Relaxed structures: Ni3Sn

A uniaxial stress strained Ni3Sn along [11-20]. Positive strain is tensile. The atoms and the rest of the lattice relaxed, so that the only stress is the imposed one.

Ni3Sn (P63/mmc), +1% uniaxial strain along [11-20], relaxed in r2SCAN (VASP):
{"group": "Cmcm", "cell": {"a": 5.303, "b": 9.062, "c": 4.2}, "sites": [["Ni", "4c", 0, 0.1592, 0.75], ["Ni", "8g", 0.2386, 0.0802, 0.25], ["Sn", "4c", 0, 0.334, 0.25]]}

Ni3Sn (P63/mmc), +1% uniaxial strain along [11-20], relaxed in PBEsol (VASP):
{"group": "Cmcm", "cell": {"a": 5.284, "b": 9.029, "c": 4.183}, "sites": [["Ni", "4c", 0, 0.1594, 0.75], ["Ni", "8g", 0.2386, 0.0802, 0.25], ["Sn", "4c", 0, 0.334, 0.25]]}

Ni3Sn (P63/mmc), +2% uniaxial strain along [11-20], relaxed in r2SCAN (VASP):
{"group": "Cmcm", "cell": {"a": 5.355, "b": 9.03, "c": 4.19}, "sites": [["Ni", "4c", 0, 0.1589, 0.75], ["Ni", "8g", 0.2379, 0.0807, 0.25], ["Sn", "4c", 0, 0.3347, 0.25]]}

Ni3Sn (P63/mmc), +2% uniaxial strain along [11-20], relaxed in PBEsol (VASP):
{"group": "Cmcm", "cell": {"a": 5.336, "b": 8.998, "c": 4.172}, "sites": [["Ni", "4c", 0, 0.159, 0.75], ["Ni", "8g", 0.238, 0.0807, 0.25], ["Sn", "4c", 0, 0.3347, 0.25]]}

Ni3Sn (P63/mmc), +3% uniaxial strain along [11-20], relaxed in r2SCAN (VASP):
{"group": "Cmcm", "cell": {"a": 5.408, "b": 8.998, "c": 4.179}, "sites": [["Ni", "4c", 0, 0.1585, 0.75], ["Ni", "8g", 0.2373, 0.0813, 0.25], ["Sn", "4c", 0, 0.3354, 0.25]]}

Ni3Sn (P63/mmc), +3% uniaxial strain along [11-20], relaxed in PBEsol (VASP):
{"group": "Cmcm", "cell": {"a": 5.388, "b": 8.965, "c": 4.161}, "sites": [["Ni", "4c", 0, 0.1587, 0.75], ["Ni", "8g", 0.2373, 0.0812, 0.25], ["Sn", "4c", 0, 0.3353, 0.25]]}

Ni3Sn (P63/mmc), +3% uniaxial strain along [11-20], other dimensions held, relaxed in r2SCAN (VASP):
{"group": "Cmcm", "cell": {"a": 5.408, "b": 9.094, "c": 4.21}, "sites": [["Ni", "4c", 0, 0.1586, 0.75], ["Ni", "8g", 0.2374, 0.0806, 0.25], ["Sn", "4c", 0, 0.3348, 0.25]]}

Ni3Sn (P63/mmc), +3% uniaxial strain along [11-20], other dimensions held, relaxed in PBEsol (VASP):
{"group": "Cmcm", "cell": {"a": 5.388, "b": 9.061, "c": 4.193}, "sites": [["Ni", "4c", 0, 0.1588, 0.75], ["Ni", "8g", 0.2374, 0.0806, 0.25], ["Sn", "4c", 0, 0.3348, 0.25]]}
